Relaxed structures: Y6Al2O

In Y6Al2O, every Y atom was replaced by In, La or Dy. Each began in the structure of Y6Al2O, and the atoms and the lattice relaxed within its symmetry.

Y6Al2O (Fm-3m), relaxed in PBEsol (our DFT code):
{"group": "Fm-3m", "cell": {"a": 9.453}, "sites": [["Al", "8c", 0.25, 0.25, 0.25], ["O", "4a", 0, 0, 0], ["Y", "24e", 0, 0, 0.247]]}

Y6Al2O (Fm-3m), relaxed in LDA (GPAW):
{"group": "Fm-3m", "cell": {"a": 9.346}, "sites": [["Al", "8c", 0.25, 0.25, 0.25], ["O", "4a", 0, 0, 0], ["Y", "24e", 0, 0, 0.2469]]}

Dy6Al2O (Fm-3m), spin-polarized, relaxed in r2SCAN (our DFT code):
{"group": "Fm-3m", "cell": {"a": 9.636}, "sites": [["Al", "8c", 0.25, 0.25, 0.25], ["Dy", "24e", 0, 0, 0.2481], ["O", "4a", 0, 0, 0]]}

In6Al2O (Fm-3m), held on the lattice of Y6Al2O, relaxed in PBEsol (our DFT code):
{"group": "Fm-3m", "cell": {"a": 9.453}, "sites": [["Al", "8c", 0.25, 0.25, 0.25], ["In", "24e", 0, 0, 0.2507], ["O", "4a", 0, 0, 0]]}

In6Al2O (Fm-3m), held on the lattice of Y6Al2O, relaxed in r2SCAN (our DFT code):
{"group": "Fm-3m", "cell": {"a": 9.565}, "sites": [["Al", "8c", 0.25, 0.25, 0.25], ["In", "24e", 0, 0, 0.2484], ["O", "4a", 0, 0, 0]]}
